Relaxed structures: W2S3Te

In W2S3Te, every W atom was replaced by Nb, Mo or Re. Each began in the structure of W2S3Te, and the atoms and the lattice relaxed within its symmetry.

W2S3Te (P3m1), relaxed in PBE+D3(BJ) (VASP):
{"group": "P3m1", "cell": {"a": 3.234, "c": 12.524}, "sites": [["S", "1b", "1/3", "2/3", 0.8893], ["S", "1c", "2/3", "1/3", 0.1201], ["S", "1c", "2/3", "1/3", 0.3673], ["Te", "1b", "1/3", "2/3", 0.6114], ["W", "1b", "1/3", "2/3", 0.2438], ["W", "1c", "2/3", "1/3", 0.7681]]}

Re2S3Te (P3m1), held on the lattice of W2S3Te, spin-polarized, relaxed in PBE+D3(BJ) (VASP):
{"group": "P3m1", "cell": {"a": 3.234, "c": 12.525}, "sites": [["Re", "1b", "1/3", "2/3", 0.2431], ["Re", "1c", "2/3", "1/3", 0.7734], ["S", "1b", "1/3", "2/3", 0.8882], ["S", "1c", "2/3", "1/3", 0.1244], ["S", "1c", "2/3", "1/3", 0.3637], ["Te", "1b", "1/3", "2/3", 0.6072]]}
